Relaxed structures: Cs4CrSe4

In Cs4CrSe4, a fraction x of the Se atoms was replaced by S. Every composition used one cell of 9 atoms with 4 of these sites, and the atoms and the lattice relaxed.

Cs4CrSe4 (I-42m), spin-polarized, relaxed in HSE06 (VASP):
{"group": "I-42m", "cell": {"a": 7.268, "c": 14.198}, "sites": [["Cr", "2a", 0, 0, 0], ["Cs", "8i", 0.1971, 0.1971, 0.6417], ["Se", "8i", 0.1832, 0.1832, 0.9022]]}

Cs4CrSe4 (I-42m), spin-polarized, relaxed in r2SCAN (VASP):
{"group": "I-42m", "cell": {"a": 7.208, "c": 14.214}, "sites": [["Cr", "2a", 0, 0, 0], ["Cs", "8i", 0.1947, 0.1947, 0.6428], ["Se", "8i", 0.185, 0.185, 0.9027]]}

Cs4CrSe3S (Cm), spin-polarized, relaxed in PBEsol (VASP):
{"group": "Cm", "cell": {"a": 9.885, "b": 10.008, "c": 8.359, "beta": 124.01}, "sites": [["Cr", "2a", 0.0014, 0, 0.9937], ["Cs", "2a", 0.3425, 0.5, 0.2988], ["Cs", "2a", 0.4418, 0, 0.2767], ["Cs", "4b", 0.3574, 0.1945, 0.7153], ["S", "2a", 0.0892, 0, 0.8081], ["Se", "2a", 0.2176, 0.5, 0.8026], ["Se", "4b", 0.0963, 0.186, 0.1948]]}

Cs4CrSe3S (Cm), spin-polarized, relaxed in r2SCAN (VASP):
{"group": "Cm", "cell": {"a": 10.057, "b": 10.18, "c": 8.461, "beta": 123.81}, "sites": [["Cr", "2a", 0.0013, 0, 0.9945], ["Cs", "2a", 0.3409, 0.5, 0.2998], ["Cs", "2a", 0.4402, 0, 0.2751], ["Cs", "4b", 0.3591, 0.1943, 0.7151], ["S", "2a", 0.0896, 0, 0.8097], ["Se", "2a", 0.2204, 0.5, 0.8025], ["Se", "4b", 0.0947, 0.1848, 0.194]]}

Cs4CrSe2S2 (C2), spin-polarized, relaxed in PBEsol (VASP):
{"group": "C2", "cell": {"a": 15.084, "b": 6.979, "c": 6.98, "beta": 114.66}, "sites": [["Cr", "2a", 0, 0.9917, 0], ["Cs", "4c", 0.1377, 0.6962, 0.4426], ["Cs", "4c", 0.149, 0.3057, 0.8411], ["S", "4c", 0.0955, 0.8168, 0.9107], ["Se", "4c", 0.0982, 0.1854, 0.2812]]}

Cs4CrSe2S2 (C2), spin-polarized, relaxed in r2SCAN (VASP):
{"group": "C2", "cell": {"a": 15.277, "b": 7.097, "c": 7.105, "beta": 114.41}, "sites": [["Cr", "2a", 0, 0.9926, 0], ["Cs", "4c", 0.1372, 0.6956, 0.4408], ["Cs", "4c", 0.1494, 0.3062, 0.8392], ["S", "4c", 0.0949, 0.8181, 0.9099], ["Se", "4c", 0.0982, 0.1838, 0.2781]]}

Cs4CrSeS3 (Cm), spin-polarized, relaxed in PBEsol (VASP):
{"group": "Cm", "cell": {"a": 9.823, "b": 9.756, "c": 8.253, "beta": 124.53}, "sites": [["Cr", "2a", 0.007, 0, 0.0061], ["Cs", "2a", 0.3422, 0.5, 0.2975], ["Cs", "2a", 0.442, 0, 0.2743], ["Cs", "4b", 0.3562, 0.1952, 0.7117], ["S", "2a", 0.0884, 0, 0.8095], ["S", "4b", 0.0953, 0.1815, 0.1924], ["Se", "2a", 0.2174, 0.5, 0.8044]]}

Cs4CrSeS3 (Cm), spin-polarized, relaxed in r2SCAN (VASP):
{"group": "Cm", "cell": {"a": 9.99, "b": 9.929, "c": 8.363, "beta": 124.41}, "sites": [["Cr", "2a", 0.0061, 0, 0.0053], ["Cs", "2a", 0.3416, 0.5, 0.2984], ["Cs", "2a", 0.4411, 0, 0.2737], ["Cs", "4b", 0.3574, 0.1949, 0.712], ["S", "2a", 0.0886, 0, 0.8107], ["S", "4b", 0.0941, 0.18, 0.1916], ["Se", "2a", 0.2195, 0.5, 0.8048]]}

Cs4CrS4 (I-42m), spin-polarized, relaxed in HSE06 (VASP):
{"group": "I-42m", "cell": {"a": 7.037, "c": 13.645}, "sites": [["Cr", "2a", 0, 0, 0], ["Cs", "8i", 0.1968, 0.1968, 0.6426], ["S", "8i", 0.1783, 0.1783, 0.9044]]}

Cs4CrS4 (I-42m), spin-polarized, relaxed in r2SCAN (VASP):
{"group": "I-42m", "cell": {"a": 6.981, "c": 13.683}, "sites": [["Cr", "2a", 0, 0, 0], ["Cs", "8i", 0.1949, 0.1949, 0.6437], ["S", "8i", 0.1806, 0.1806, 0.9047]]}
